Relaxed structures: HfTiSe4

Biaxial strain was applied to a sheet of HfTiSe4 in its plane. Positive strain is tensile. Only the atoms relaxed in the strained cells.

A sheet of HfTiSe4, +0.75% biaxial strain in its plane, relaxed in PBE (GPAW):
6
Lattice="3.6905 0 0 0 6.3921 0 0 0 16.1739" pbc="T T F"
Se 0 4.323 6.515
Se 1.845 1.004 6.559
Ti 0 0 8.087
Hf 1.845 3.196 8.087
Se 1.845 5.388 9.615
Se 0 2.069 9.659

A sheet of HfTiSe4, +1.5% biaxial strain in its plane, relaxed in PBE (GPAW):
6
Lattice="3.718 0 0 0 6.4397 0 0 0 16.1739" pbc="T T F"
Se 0 4.355 6.528
Se 1.859 1.012 6.571
Ti 0 0 8.087
Hf 1.859 3.22 8.087
Se 0 2.085 9.646
Se 1.859 5.428 9.603

A sheet of HfTiSe4, +2.25% biaxial strain in its plane, relaxed in PBE (GPAW):
6
Lattice="3.7455 0 0 0 6.4873 0 0 0 16.1739" pbc="T T F"
Se 0 4.387 6.54
Se 1.873 1.019 6.583
Ti 0 0 8.087
Hf 1.873 3.244 8.087
Se 0 2.1 9.634
Se 1.873 5.468 9.591
